Relaxed structures: In3Al3NP5

Hydrostatic pressure was applied to In3Al3NP5. The atoms and the lattice relaxed at each pressure.

In3Al3NP5 (P3m1), relaxed in N12 (VASP):
{"group": "P3m1", "cell": {"a": 3.874, "c": 19.05}, "sites": [["Al", "1a", 0, 0, 0.4926], ["Al", "1c", "2/3", "1/3", 0.3303], ["Al", "1c", "2/3", "1/3", 0.839], ["In", "1a", 0, 0, 0.0144], ["In", "1b", "1/3", "2/3", 0.1584], ["In", "1b", "1/3", "2/3", 0.6675], ["N", "1a", 0, 0, 0.1277], ["P", "1a", 0, 0, 0.6146], ["P", "1b", "1/3", "2/3", 0.2915], ["P", "1b", "1/3", "2/3", 0.7998], ["P", "1c", "2/3", "1/3", 0.4533], ["P", "1c", "2/3", "1/3", 0.961]]}

In3Al3NP5 (P3m1), relaxed in HISS (our DFT code):
{"group": "P3m1", "cell": {"a": 3.891, "c": 19.145}, "sites": [["Al", "1a", 0, 0, 0.4933], ["Al", "1c", "2/3", "1/3", 0.3295], ["Al", "1c", "2/3", "1/3", 0.84], ["In", "1a", 0, 0, 0.0145], ["In", "1b", "1/3", "2/3", 0.157], ["In", "1b", "1/3", "2/3", 0.668], ["N", "1a", 0, 0, 0.1268], ["P", "1a", 0, 0, 0.6157], ["P", "1b", "1/3", "2/3", 0.2896], ["P", "1b", "1/3", "2/3", 0.8001], ["P", "1c", "2/3", "1/3", 0.453], ["P", "1c", "2/3", "1/3", 0.9625]]}

In3Al3NP5 (P3m1), relaxed in LDA (CP2K):
{"group": "P3m1", "cell": {"a": 3.877, "c": 19.089}, "sites": [["Al", "1a", 0, 0, 0.4929], ["Al", "1c", "2/3", "1/3", 0.3296], ["Al", "1c", "2/3", "1/3", 0.8394], ["In", "1a", 0, 0, 0.0149], ["In", "1b", "1/3", "2/3", 0.1572], ["In", "1b", "1/3", "2/3", 0.6681], ["N", "1a", 0, 0, 0.1277], ["P", "1a", 0, 0, 0.615], ["P", "1b", "1/3", "2/3", 0.2905], ["P", "1b", "1/3", "2/3", 0.8001], ["P", "1c", "2/3", "1/3", 0.4531], ["P", "1c", "2/3", "1/3", 0.9615]]}

In3Al3NP5 (P3m1), at 1.5 GPa, relaxed in r2SCAN (our DFT code):
{"group": "P3m1", "cell": {"a": 3.893, "c": 19.164}, "sites": [["Al", "1a", 0, 0, 0.4928], ["Al", "1c", "2/3", "1/3", 0.3297], ["Al", "1c", "2/3", "1/3", 0.8396], ["In", "1a", 0, 0, 0.015], ["In", "1b", "1/3", "2/3", 0.1572], ["In", "1b", "1/3", "2/3", 0.668], ["N", "1a", 0, 0, 0.1277], ["P", "1a", 0, 0, 0.6149], ["P", "1b", "1/3", "2/3", 0.2904], ["P", "1b", "1/3", "2/3", 0.8002], ["P", "1c", "2/3", "1/3", 0.453], ["P", "1c", "2/3", "1/3", 0.9616]]}

In3Al3NP5 (P3m1), at 1.5 GPa, relaxed in PBEsol (our DFT code):
{"group": "P3m1", "cell": {"a": 3.88, "c": 19.118}, "sites": [["Al", "1a", 0, 0, 0.4928], ["Al", "1c", "2/3", "1/3", 0.3295], ["Al", "1c", "2/3", "1/3", 0.8395], ["In", "1a", 0, 0, 0.0153], ["In", "1b", "1/3", "2/3", 0.157], ["In", "1b", "1/3", "2/3", 0.6682], ["N", "1a", 0, 0, 0.128], ["P", "1a", 0, 0, 0.615], ["P", "1b", "1/3", "2/3", 0.2901], ["P", "1b", "1/3", "2/3", 0.7999], ["P", "1c", "2/3", "1/3", 0.4529], ["P", "1c", "2/3", "1/3", 0.9617]]}

In3Al3NP5 (P3m1), at 1.5 GPa, relaxed in N12 (VASP):
{"group": "P3m1", "cell": {"a": 3.852, "c": 18.952}, "sites": [["Al", "1a", 0, 0, 0.4924], ["Al", "1c", "2/3", "1/3", 0.3301], ["Al", "1c", "2/3", "1/3", 0.839], ["In", "1a", 0, 0, 0.0147], ["In", "1b", "1/3", "2/3", 0.1584], ["In", "1b", "1/3", "2/3", 0.6676], ["N", "1a", 0, 0, 0.1281], ["P", "1a", 0, 0, 0.6143], ["P", "1b", "1/3", "2/3", 0.2914], ["P", "1b", "1/3", "2/3", 0.7998], ["P", "1c", "2/3", "1/3", 0.4531], ["P", "1c", "2/3", "1/3", 0.961]]}

In3Al3NP5 (P3m1), at 1.5 GPa, relaxed in HSE06 (VASP):
{"group": "P3m1", "cell": {"a": 3.888, "c": 19.125}, "sites": [["Al", "1a", 0, 0, 0.493], ["Al", "1c", "2/3", "1/3", 0.3298], ["Al", "1c", "2/3", "1/3", 0.8397], ["In", "1a", 0, 0, 0.0144], ["In", "1b", "1/3", "2/3", 0.1574], ["In", "1b", "1/3", "2/3", 0.6679], ["N", "1a", 0, 0, 0.1274], ["P", "1a", 0, 0, 0.6151], ["P", "1b", "1/3", "2/3", 0.2902], ["P", "1b", "1/3", "2/3", 0.8001], ["P", "1c", "2/3", "1/3", 0.453], ["P", "1c", "2/3", "1/3", 0.9618]]}

In3Al3NP5 (P3m1), at 1.5 GPa, relaxed in HISS (our DFT code):
{"group": "P3m1", "cell": {"a": 3.87, "c": 19.056}, "sites": [["Al", "1a", 0, 0, 0.4932], ["Al", "1c", "2/3", "1/3", 0.3295], ["Al", "1c", "2/3", "1/3", 0.8399], ["In", "1a", 0, 0, 0.0146], ["In", "1b", "1/3", "2/3", 0.1571], ["In", "1b", "1/3", "2/3", 0.6681], ["N", "1a", 0, 0, 0.1271], ["P", "1a", 0, 0, 0.6155], ["P", "1b", "1/3", "2/3", 0.2896], ["P", "1b", "1/3", "2/3", 0.8001], ["P", "1c", "2/3", "1/3", 0.4529], ["P", "1c", "2/3", "1/3", 0.9623]]}

In3Al3NP5 (P3m1), at 1.5 GPa, relaxed in LDA (CP2K):
{"group": "P3m1", "cell": {"a": 3.854, "c": 18.99}, "sites": [["Al", "1a", 0, 0, 0.4927], ["Al", "1c", "2/3", "1/3", 0.3295], ["Al", "1c", "2/3", "1/3", 0.8393], ["In", "1a", 0, 0, 0.0151], ["In", "1b", "1/3", "2/3", 0.1573], ["In", "1b", "1/3", "2/3", 0.6682], ["N", "1a", 0, 0, 0.1281], ["P", "1a", 0, 0, 0.6148], ["P", "1b", "1/3", "2/3", 0.2904], ["P", "1b", "1/3", "2/3", 0.8001], ["P", "1c", "2/3", "1/3", 0.4529], ["P", "1c", "2/3", "1/3", 0.9614]]}

In3Al3NP5 (P3m1), at 3 GPa, relaxed in r2SCAN (our DFT code):
{"group": "P3m1", "cell": {"a": 3.871, "c": 19.07}, "sites": [["Al", "1a", 0, 0, 0.4927], ["Al", "1c", "2/3", "1/3", 0.3296], ["Al", "1c", "2/3", "1/3", 0.8396], ["In", "1a", 0, 0, 0.0151], ["In", "1b", "1/3", "2/3", 0.1573], ["In", "1b", "1/3", "2/3", 0.6682], ["N", "1a", 0, 0, 0.1281], ["P", "1a", 0, 0, 0.6147], ["P", "1b", "1/3", "2/3", 0.2903], ["P", "1b", "1/3", "2/3", 0.8001], ["P", "1c", "2/3", "1/3", 0.4529], ["P", "1c", "2/3", "1/3", 0.9615]]}

In3Al3NP5 (P3m1), at 3 GPa, relaxed in PBEsol (our DFT code):
{"group": "P3m1", "cell": {"a": 3.858, "c": 19.023}, "sites": [["Al", "1a", 0, 0, 0.4926], ["Al", "1c", "2/3", "1/3", 0.3294], ["Al", "1c", "2/3", "1/3", 0.8395], ["In", "1a", 0, 0, 0.0155], ["In", "1b", "1/3", "2/3", 0.1571], ["In", "1b", "1/3", "2/3", 0.6683], ["N", "1a", 0, 0, 0.1283], ["P", "1a", 0, 0, 0.6148], ["P", "1b", "1/3", "2/3", 0.29], ["P", "1b", "1/3", "2/3", 0.7999], ["P", "1c", "2/3", "1/3", 0.4528], ["P", "1c", "2/3", "1/3", 0.9616]]}

In3Al3NP5 (P3m1), at 3 GPa, relaxed in N12 (VASP):
{"group": "P3m1", "cell": {"a": 3.831, "c": 18.862}, "sites": [["Al", "1a", 0, 0, 0.4922], ["Al", "1c", "2/3", "1/3", 0.3301], ["Al", "1c", "2/3", "1/3", 0.839], ["In", "1a", 0, 0, 0.0148], ["In", "1b", "1/3", "2/3", 0.1585], ["In", "1b", "1/3", "2/3", 0.6677], ["N", "1a", 0, 0, 0.1284], ["P", "1a", 0, 0, 0.6141], ["P", "1b", "1/3", "2/3", 0.2914], ["P", "1b", "1/3", "2/3", 0.7998], ["P", "1c", "2/3", "1/3", 0.4531], ["P", "1c", "2/3", "1/3", 0.9609]]}

In3Al3NP5 (P3m1), at 3 GPa, relaxed in HSE06 (VASP):
{"group": "P3m1", "cell": {"a": 3.866, "c": 19.033}, "sites": [["Al", "1a", 0, 0, 0.4929], ["Al", "1c", "2/3", "1/3", 0.3298], ["Al", "1c", "2/3", "1/3", 0.8396], ["In", "1a", 0, 0, 0.0146], ["In", "1b", "1/3", "2/3", 0.1574], ["In", "1b", "1/3", "2/3", 0.668], ["N", "1a", 0, 0, 0.1278], ["P", "1a", 0, 0, 0.6149], ["P", "1b", "1/3", "2/3", 0.2902], ["P", "1b", "1/3", "2/3", 0.8001], ["P", "1c", "2/3", "1/3", 0.453], ["P", "1c", "2/3", "1/3", 0.9617]]}

In3Al3NP5 (P3m1), at 3 GPa, relaxed in HISS (our DFT code):
{"group": "P3m1", "cell": {"a": 3.851, "c": 18.972}, "sites": [["Al", "1a", 0, 0, 0.4931], ["Al", "1c", "2/3", "1/3", 0.3295], ["Al", "1c", "2/3", "1/3", 0.8399], ["In", "1a", 0, 0, 0.0148], ["In", "1b", "1/3", "2/3", 0.1572], ["In", "1b", "1/3", "2/3", 0.6682], ["N", "1a", 0, 0, 0.1274], ["P", "1a", 0, 0, 0.6154], ["P", "1b", "1/3", "2/3", 0.2895], ["P", "1b", "1/3", "2/3", 0.8001], ["P", "1c", "2/3", "1/3", 0.4528], ["P", "1c", "2/3", "1/3", 0.9622]]}

In3Al3NP5 (P3m1), at 3 GPa, relaxed in LDA (CP2K):
{"group": "P3m1", "cell": {"a": 3.833, "c": 18.898}, "sites": [["Al", "1a", 0, 0, 0.4925], ["Al", "1c", "2/3", "1/3", 0.3295], ["Al", "1c", "2/3", "1/3", 0.8393], ["In", "1a", 0, 0, 0.0153], ["In", "1b", "1/3", "2/3", 0.1574], ["In", "1b", "1/3", "2/3", 0.6684], ["N", "1a", 0, 0, 0.1285], ["P", "1a", 0, 0, 0.6146], ["P", "1b", "1/3", "2/3", 0.2904], ["P", "1b", "1/3", "2/3", 0.8001], ["P", "1c", "2/3", "1/3", 0.4528], ["P", "1c", "2/3", "1/3", 0.9612]]}

In3Al3NP5 (P3m1), at 4.5 GPa, relaxed in r2SCAN (our DFT code):
{"group": "P3m1", "cell": {"a": 3.851, "c": 18.984}, "sites": [["Al", "1a", 0, 0, 0.4925], ["Al", "1c", "2/3", "1/3", 0.3295], ["Al", "1c", "2/3", "1/3", 0.8395], ["In", "1a", 0, 0, 0.0153], ["In", "1b", "1/3", "2/3", 0.1573], ["In", "1b", "1/3", "2/3", 0.6683], ["N", "1a", 0, 0, 0.1284], ["P", "1a", 0, 0, 0.6145], ["P", "1b", "1/3", "2/3", 0.2902], ["P", "1b", "1/3", "2/3", 0.8001], ["P", "1c", "2/3", "1/3", 0.4528], ["P", "1c", "2/3", "1/3", 0.9615]]}

In3Al3NP5 (P3m1), at 4.5 GPa, relaxed in PBEsol (our DFT code):
{"group": "P3m1", "cell": {"a": 3.837, "c": 18.934}, "sites": [["Al", "1a", 0, 0, 0.4925], ["Al", "1c", "2/3", "1/3", 0.3293], ["Al", "1c", "2/3", "1/3", 0.8395], ["In", "1a", 0, 0, 0.0157], ["In", "1b", "1/3", "2/3", 0.1571], ["In", "1b", "1/3", "2/3", 0.6685], ["N", "1a", 0, 0, 0.1287], ["P", "1a", 0, 0, 0.6147], ["P", "1b", "1/3", "2/3", 0.2899], ["P", "1b", "1/3", "2/3", 0.8], ["P", "1c", "2/3", "1/3", 0.4527], ["P", "1c", "2/3", "1/3", 0.9615]]}

In3Al3NP5 (P3m1), at 4.5 GPa, relaxed in N12 (VASP):
{"group": "P3m1", "cell": {"a": 3.811, "c": 18.779}, "sites": [["Al", "1a", 0, 0, 0.4921], ["Al", "1c", "2/3", "1/3", 0.33], ["Al", "1c", "2/3", "1/3", 0.8389], ["In", "1a", 0, 0, 0.015], ["In", "1b", "1/3", "2/3", 0.1585], ["In", "1b", "1/3", "2/3", 0.6679], ["N", "1a", 0, 0, 0.1287], ["P", "1a", 0, 0, 0.614], ["P", "1b", "1/3", "2/3", 0.2913], ["P", "1b", "1/3", "2/3", 0.7999], ["P", "1c", "2/3", "1/3", 0.453], ["P", "1c", "2/3", "1/3", 0.9608]]}

In3Al3NP5 (P3m1), at 4.5 GPa, relaxed in HSE06 (VASP):
{"group": "P3m1", "cell": {"a": 3.846, "c": 18.949}, "sites": [["Al", "1a", 0, 0, 0.4928], ["Al", "1c", "2/3", "1/3", 0.3297], ["Al", "1c", "2/3", "1/3", 0.8395], ["In", "1a", 0, 0, 0.0148], ["In", "1b", "1/3", "2/3", 0.1575], ["In", "1b", "1/3", "2/3", 0.6681], ["N", "1a", 0, 0, 0.128], ["P", "1a", 0, 0, 0.6148], ["P", "1b", "1/3", "2/3", 0.2902], ["P", "1b", "1/3", "2/3", 0.8001], ["P", "1c", "2/3", "1/3", 0.4529], ["P", "1c", "2/3", "1/3", 0.9616]]}

In3Al3NP5 (P3m1), at 4.5 GPa, relaxed in HISS (our DFT code):
{"group": "P3m1", "cell": {"a": 3.832, "c": 18.893}, "sites": [["Al", "1a", 0, 0, 0.493], ["Al", "1c", "2/3", "1/3", 0.3294], ["Al", "1c", "2/3", "1/3", 0.8398], ["In", "1a", 0, 0, 0.015], ["In", "1b", "1/3", "2/3", 0.1572], ["In", "1b", "1/3", "2/3", 0.6683], ["N", "1a", 0, 0, 0.1277], ["P", "1a", 0, 0, 0.6152], ["P", "1b", "1/3", "2/3", 0.2895], ["P", "1b", "1/3", "2/3", 0.8001], ["P", "1c", "2/3", "1/3", 0.4527], ["P", "1c", "2/3", "1/3", 0.9621]]}

In3Al3NP5 (P3m1), at 4.5 GPa, relaxed in LDA (CP2K):
{"group": "P3m1", "cell": {"a": 3.813, "c": 18.812}, "sites": [["Al", "1a", 0, 0, 0.4924], ["Al", "1c", "2/3", "1/3", 0.3294], ["Al", "1c", "2/3", "1/3", 0.8392], ["In", "1a", 0, 0, 0.0155], ["In", "1b", "1/3", "2/3", 0.1575], ["In", "1b", "1/3", "2/3", 0.6685], ["N", "1a", 0, 0, 0.1288], ["P", "1a", 0, 0, 0.6144], ["P", "1b", "1/3", "2/3", 0.2904], ["P", "1b", "1/3", "2/3", 0.8001], ["P", "1c", "2/3", "1/3", 0.4527], ["P", "1c", "2/3", "1/3", 0.9611]]}
